Relaxed structures: In8N3As5

One point defect at a time was put into In8N3As5: N vacancy (site 1 of 2); As vacancy (site 1 of 2). The perfect cell has 32 atoms. Its lattice was held, and the atoms relaxed.

In8N3As5 (I-4m2), relaxed in r2SCAN+D3(BJ)-ATM:
{"group": "I-4m2", "cell": {"a": 8.029, "c": 11.315}, "sites": [["As", "2b", 0, 0, 0.5], ["As", "8h", 0.2475, 0.2525, 0.75], ["In", "8i", 0, 0.2482, 0.9002], ["In", "8i", 0, 0.2778, 0.3873], ["N", "2a", 0, 0, 0], ["N", "4f", 0, 0.5, 0.5004]]}

A neutral N vacancy (site 1 of 2) in In8N3As5 (I-4m2), 32-atom cell, relaxed in r2SCAN:
{"group": "P-4m2", "cell": {"a": 8.058, "c": 11.354}, "sites": [["As", "1b", 0.5, 0.5, 0], ["As", "1d", 0, 0, 0.5], ["As", "8l", 0.242, 0.2561, 0.75], ["In", "4j", 0, 0.266, 0.9074], ["In", "4j", 0, 0.275, 0.3842], ["In", "4k", 0.2277, 0.5, 0.119], ["In", "4k", 0.2489, 0.5, 0.5952], ["N", "1c", 0.5, 0.5, 0.5], ["N", "2g", 0, 0.5, 0.0099], ["N", "2g", 0, 0.5, 0.4947]]}

A neutral N vacancy (site 1 of 2) in In8N3As5 (I-4m2), 32-atom cell, relaxed in PBEsol:
{"group": "P-4m2", "cell": {"a": 8.024, "c": 11.325}, "sites": [["As", "1b", 0.5, 0.5, 0], ["As", "1d", 0, 0, 0.5], ["As", "8l", 0.2353, 0.2593, 0.7512], ["In", "4j", 0, 0.2597, 0.9181], ["In", "4j", 0, 0.2753, 0.3812], ["In", "4k", 0.228, 0.5, 0.1228], ["In", "4k", 0.2475, 0.5, 0.5926], ["N", "1c", 0.5, 0.5, 0.5], ["N", "2g", 0, 0.5, 0.0148], ["N", "2g", 0, 0.5, 0.4917]]}

A neutral N vacancy (site 1 of 2) in In8N3As5 (I-4m2), 32-atom cell, relaxed in r2SCAN+D3(BJ)-ATM:
{"group": "P-4m2", "cell": {"a": 8.029, "c": 11.315}, "sites": [["As", "1b", 0.5, 0.5, 0], ["As", "1d", 0, 0, 0.5], ["As", "8l", 0.2412, 0.2565, 0.7503], ["In", "4j", 0, 0.2648, 0.9086], ["In", "4j", 0, 0.2746, 0.3837], ["In", "4k", 0.2281, 0.5, 0.1194], ["In", "4k", 0.2484, 0.5, 0.5951], ["N", "1c", 0.5, 0.5, 0.5], ["N", "2g", 0, 0.5, 0.0105], ["N", "2g", 0, 0.5, 0.4944]]}

A neutral As vacancy (site 1 of 2) in In8N3As5 (I-4m2), 32-atom cell, relaxed in r2SCAN:
{"group": "C2", "cell": {"a": 11.395, "b": 11.395, "c": 11.354, "beta": 90.0}, "sites": [["As", "2a", 0, 0.2552, 0], ["As", "2a", 0, 0.7485, 0], ["As", "2b", 0, 0.7492, 0.5], ["As", "4c", 0.2295, 0.2589, 0.7372], ["As", "4c", 0.2425, 0.9968, 0.496], ["As", "4c", 0.2433, 0.5042, 0.9996], ["In", "4c", 0.0777, 0.3846, 0.6097], ["In", "4c", 0.1109, 0.1125, 0.8647], ["In", "4c", 0.1165, 0.6214, 0.8438], ["In", "4c", 0.121, 0.8738, 0.6515], ["In", "4c", 0.1213, 0.8855, 0.1378], ["In", "4c", 0.1246, 0.6169, 0.3642], ["In", "4c", 0.1274, 0.375, 0.1517], ["In", "4c", 0.133, 0.1196, 0.3326], ["N", "4c", 0.0024, 0.9989, 0.2455], ["N", "4c", 0.0102, 0.5015, 0.2574], ["N", "4c", 0.247, 0.7508, 0.7508]]}

A neutral As vacancy (site 1 of 2) in In8N3As5 (I-4m2), 32-atom cell, relaxed in PBEsol:
{"group": "C2", "cell": {"a": 11.348, "b": 11.348, "c": 11.325, "beta": 90.0}, "sites": [["As", "2a", 0, 0.2556, 0], ["As", "2a", 0, 0.7482, 0], ["As", "2b", 0, 0.7489, 0.5], ["As", "4c", 0.2302, 0.259, 0.7375], ["As", "4c", 0.2425, 0.5043, 0.9975], ["As", "4c", 0.243, 0.9938, 0.4924], ["In", "4c", 0.0748, 0.3817, 0.6116], ["In", "4c", 0.1118, 0.1119, 0.8655], ["In", "4c", 0.1162, 0.6221, 0.8417], ["In", "4c", 0.1196, 0.8867, 0.1391], ["In", "4c", 0.1213, 0.8744, 0.6513], ["In", "4c", 0.126, 0.6151, 0.3658], ["In", "4c", 0.1286, 0.375, 0.1515], ["In", "4c", 0.1294, 0.1239, 0.3352], ["N", "4c", 0.0007, 0.9997, 0.2463], ["N", "4c", 0.0117, 0.5012, 0.2572], ["N", "4c", 0.2463, 0.7517, 0.7506]]}

A neutral As vacancy (site 1 of 2) in In8N3As5 (I-4m2), 32-atom cell, relaxed in r2SCAN+D3(BJ)-ATM:
{"group": "C2", "cell": {"a": 11.355, "b": 11.355, "c": 11.315, "beta": 90.0}, "sites": [["As", "2a", 0, 0.2552, 0], ["As", "2a", 0, 0.7485, 0], ["As", "2b", 0, 0.7493, 0.5], ["As", "4c", 0.2299, 0.2585, 0.7373], ["As", "4c", 0.2427, 0.9962, 0.4948], ["As", "4c", 0.243, 0.5042, 0.9988], ["In", "4c", 0.0772, 0.3827, 0.6102], ["In", "4c", 0.1114, 0.1123, 0.8652], ["In", "4c", 0.1165, 0.6217, 0.843], ["In", "4c", 0.1209, 0.8859, 0.1384], ["In", "4c", 0.1212, 0.8742, 0.6512], ["In", "4c", 0.1247, 0.6163, 0.3647], ["In", "4c", 0.1276, 0.3751, 0.1515], ["In", "4c", 0.1313, 0.1217, 0.334], ["N", "4c", 0.0018, 0.9993, 0.2461], ["N", "4c", 0.0103, 0.501, 0.2575], ["N", "4c", 0.247, 0.7512, 0.7506]]}
